Relaxed structures: ScInAl2N4

Biaxial strain was applied to ScInAl2N4 in the (001) plane. Positive strain is tensile. The atoms and the rest of the lattice relaxed, so that the only stress is the imposed one.

ScInAl2N4 (P-4m2), relaxed in SCAN (VASP):
{"group": "P-4m2", "cell": {"a": 3.274, "c": 9.355}, "sites": [["Al", "2f", 0.5, 0.5, 0.2468], ["In", "1d", 0, 0, 0.5], ["N", "2g", 0, 0.5, 0.1377], ["N", "2g", 0, 0.5, 0.6469], ["Sc", "1a", 0, 0, 0]]}

ScInAl2N4 (P-4m2), relaxed in HSE06 (VASP):
{"group": "P-4m2", "cell": {"a": 3.278, "c": 9.33}, "sites": [["Al", "2f", 0.5, 0.5, 0.2469], ["In", "1d", 0, 0, 0.5], ["N", "2g", 0, 0.5, 0.1371], ["N", "2g", 0, 0.5, 0.6463], ["Sc", "1a", 0, 0, 0]]}

ScInAl2N4 (P-4m2), relaxed in vdW-DF-cx (SIESTA):
{"group": "P-4m2", "cell": {"a": 3.304, "c": 9.34}, "sites": [["Al", "2f", 0.5, 0.5, 0.2448], ["In", "1d", 0, 0, 0.5], ["N", "2g", 0, 0.5, 0.1346], ["N", "2g", 0, 0.5, 0.6485], ["Sc", "1a", 0, 0, 0]]}

ScInAl2N4 (P-4m2), +0.8% biaxial strain in the (001) plane, relaxed in r2SCAN (VASP):
{"group": "P-4m2", "cell": {"a": 3.307, "c": 9.264}, "sites": [["Al", "2f", 0.5, 0.5, 0.2464], ["In", "1d", 0, 0, 0.5], ["N", "2g", 0, 0.5, 0.1376], ["N", "2g", 0, 0.5, 0.6476], ["Sc", "1a", 0, 0, 0]]}

ScInAl2N4 (P-4m2), +0.8% biaxial strain in the (001) plane, relaxed in PBEsol (Quantum ESPRESSO):
{"group": "P-4m2", "cell": {"a": 3.306, "c": 9.218}, "sites": [["Al", "2f", 0.5, 0.5, 0.2455], ["In", "1d", 0, 0, 0.5], ["N", "2g", 0, 0.5, 0.1357], ["N", "2g", 0, 0.5, 0.6476], ["Sc", "1a", 0, 0, 0]]}

ScInAl2N4 (P-4m2), +0.8% biaxial strain in the (001) plane, relaxed in SCAN (VASP):
{"group": "P-4m2", "cell": {"a": 3.301, "c": 9.265}, "sites": [["Al", "2f", 0.5, 0.5, 0.2465], ["In", "1d", 0, 0, 0.5], ["N", "2g", 0, 0.5, 0.1377], ["N", "2g", 0, 0.5, 0.6476], ["Sc", "1a", 0, 0, 0]]}

ScInAl2N4 (P-4m2), +0.8% biaxial strain in the (001) plane, relaxed in HSE06 (VASP):
{"group": "P-4m2", "cell": {"a": 3.305, "c": 9.235}, "sites": [["Al", "2f", 0.5, 0.5, 0.2467], ["In", "1d", 0, 0, 0.5], ["N", "2g", 0, 0.5, 0.1371], ["N", "2g", 0, 0.5, 0.6466], ["Sc", "1a", 0, 0, 0]]}

ScInAl2N4 (P-4m2), +0.8% biaxial strain in the (001) plane, relaxed in vdW-DF-cx (SIESTA):
{"group": "P-4m2", "cell": {"a": 3.33, "c": 9.24}, "sites": [["Al", "2f", 0.5, 0.5, 0.2445], ["In", "1d", 0, 0, 0.5], ["N", "2g", 0, 0.5, 0.1347], ["N", "2g", 0, 0.5, 0.6489], ["Sc", "1a", 0, 0, 0]]}

ScInAl2N4 (P-4m2), +1.6% biaxial strain in the (001) plane, relaxed in r2SCAN (VASP):
{"group": "P-4m2", "cell": {"a": 3.334, "c": 9.165}, "sites": [["Al", "2f", 0.5, 0.5, 0.2462], ["In", "1d", 0, 0, 0.5], ["N", "2g", 0, 0.5, 0.1377], ["N", "2g", 0, 0.5, 0.648], ["Sc", "1a", 0, 0, 0]]}

ScInAl2N4 (P-4m2), +1.6% biaxial strain in the (001) plane, relaxed in PBEsol (Quantum ESPRESSO):
{"group": "P-4m2", "cell": {"a": 3.332, "c": 9.114}, "sites": [["Al", "2f", 0.5, 0.5, 0.2452], ["In", "1d", 0, 0, 0.5], ["N", "2g", 0, 0.5, 0.1358], ["N", "2g", 0, 0.5, 0.6481], ["Sc", "1a", 0, 0, 0]]}

ScInAl2N4 (P-4m2), +1.6% biaxial strain in the (001) plane, relaxed in SCAN (VASP):
{"group": "P-4m2", "cell": {"a": 3.327, "c": 9.166}, "sites": [["Al", "2f", 0.5, 0.5, 0.2463], ["In", "1d", 0, 0, 0.5], ["N", "2g", 0, 0.5, 0.1378], ["N", "2g", 0, 0.5, 0.6481], ["Sc", "1a", 0, 0, 0]]}

ScInAl2N4 (P-4m2), +1.6% biaxial strain in the (001) plane, relaxed in HSE06 (VASP):
{"group": "P-4m2", "cell": {"a": 3.331, "c": 9.135}, "sites": [["Al", "2f", 0.5, 0.5, 0.2465], ["In", "1d", 0, 0, 0.5], ["N", "2g", 0, 0.5, 0.1372], ["N", "2g", 0, 0.5, 0.647], ["Sc", "1a", 0, 0, 0]]}

ScInAl2N4 (P-4m2), +1.6% biaxial strain in the (001) plane, relaxed in vdW-DF-cx (SIESTA):
{"group": "P-4m2", "cell": {"a": 3.356, "c": 9.13}, "sites": [["Al", "2f", 0.5, 0.5, 0.2442], ["In", "1d", 0, 0, 0.5], ["N", "2g", 0, 0.5, 0.1348], ["N", "2g", 0, 0.5, 0.6495], ["Sc", "1a", 0, 0, 0]]}

ScInAl2N4 (P-4m2), +2.4% biaxial strain in the (001) plane, relaxed in r2SCAN (VASP):
{"group": "P-4m2", "cell": {"a": 3.36, "c": 9.061}, "sites": [["Al", "2f", 0.5, 0.5, 0.246], ["In", "1d", 0, 0, 0.5], ["N", "2g", 0, 0.5, 0.1378], ["N", "2g", 0, 0.5, 0.6485], ["Sc", "1a", 0, 0, 0]]}

ScInAl2N4 (P-4m2), +2.4% biaxial strain in the (001) plane, relaxed in PBEsol (Quantum ESPRESSO):
{"group": "P-4m2", "cell": {"a": 3.358, "c": 9.006}, "sites": [["Al", "2f", 0.5, 0.5, 0.2449], ["In", "1d", 0, 0, 0.5], ["N", "2g", 0, 0.5, 0.1359], ["N", "2g", 0, 0.5, 0.6486], ["Sc", "1a", 0, 0, 0]]}

ScInAl2N4 (P-4m2), +2.4% biaxial strain in the (001) plane, relaxed in SCAN (VASP):
{"group": "P-4m2", "cell": {"a": 3.353, "c": 9.063}, "sites": [["Al", "2f", 0.5, 0.5, 0.2461], ["In", "1d", 0, 0, 0.5], ["N", "2g", 0, 0.5, 0.1379], ["N", "2g", 0, 0.5, 0.6485], ["Sc", "1a", 0, 0, 0]]}

ScInAl2N4 (P-4m2), +2.4% biaxial strain in the (001) plane, relaxed in HSE06 (VASP):
{"group": "P-4m2", "cell": {"a": 3.357, "c": 9.031}, "sites": [["Al", "2f", 0.5, 0.5, 0.2463], ["In", "1d", 0, 0, 0.5], ["N", "2g", 0, 0.5, 0.1373], ["N", "2g", 0, 0.5, 0.6475], ["Sc", "1a", 0, 0, 0]]}

ScInAl2N4 (P-4m2), +2.4% biaxial strain in the (001) plane, relaxed in vdW-DF-cx (SIESTA):
{"group": "P-4m2", "cell": {"a": 3.383, "c": 9.017}, "sites": [["Al", "2f", 0.5, 0.5, 0.2438], ["In", "1d", 0, 0, 0.5], ["N", "2g", 0, 0.5, 0.1349], ["N", "2g", 0, 0.5, 0.6501], ["Sc", "1a", 0, 0, 0]]}

ScInAl2N4 (P-4m2), +2.4% biaxial strain in the (001) plane, other dimensions held, relaxed in r2SCAN (VASP):
{"group": "P-4m2", "cell": {"a": 3.36, "c": 9.359}, "sites": [["Al", "2f", 0.5, 0.5, 0.2464], ["In", "1d", 0, 0, 0.5], ["N", "2g", 0, 0.5, 0.1372], ["N", "2g", 0, 0.5, 0.6474], ["Sc", "1a", 0, 0, 0]]}

ScInAl2N4 (P-4m2), +2.4% biaxial strain in the (001) plane, other dimensions held, relaxed in PBEsol (Quantum ESPRESSO):
{"group": "P-4m2", "cell": {"a": 3.358, "c": 9.317}, "sites": [["Al", "2f", 0.5, 0.5, 0.2455], ["In", "1d", 0, 0, 0.5], ["N", "2g", 0, 0.5, 0.1353], ["N", "2g", 0, 0.5, 0.6474], ["Sc", "1a", 0, 0, 0]]}

ScInAl2N4 (P-4m2), +2.4% biaxial strain in the (001) plane, other dimensions held, relaxed in SCAN (VASP):
{"group": "P-4m2", "cell": {"a": 3.353, "c": 9.355}, "sites": [["Al", "2f", 0.5, 0.5, 0.2466], ["In", "1d", 0, 0, 0.5], ["N", "2g", 0, 0.5, 0.1373], ["N", "2g", 0, 0.5, 0.6471], ["Sc", "1a", 0, 0, 0]]}

ScInAl2N4 (P-4m2), +2.4% biaxial strain in the (001) plane, other dimensions held, relaxed in HSE06 (VASP):
{"group": "P-4m2", "cell": {"a": 3.357, "c": 9.33}, "sites": [["Al", "2f", 0.5, 0.5, 0.2467], ["In", "1d", 0, 0, 0.5], ["N", "2g", 0, 0.5, 0.1367], ["N", "2g", 0, 0.5, 0.6463], ["Sc", "1a", 0, 0, 0]]}

ScInAl2N4 (P-4m2), +2.4% biaxial strain in the (001) plane, other dimensions held, relaxed in vdW-DF-cx (SIESTA):
{"group": "P-4m2", "cell": {"a": 3.383, "c": 9.343}, "sites": [["Al", "2f", 0.5, 0.5, 0.2443], ["In", "1d", 0, 0, 0.5], ["N", "2g", 0, 0.5, 0.1341], ["N", "2g", 0, 0.5, 0.6488], ["Sc", "1a", 0, 0, 0]]}
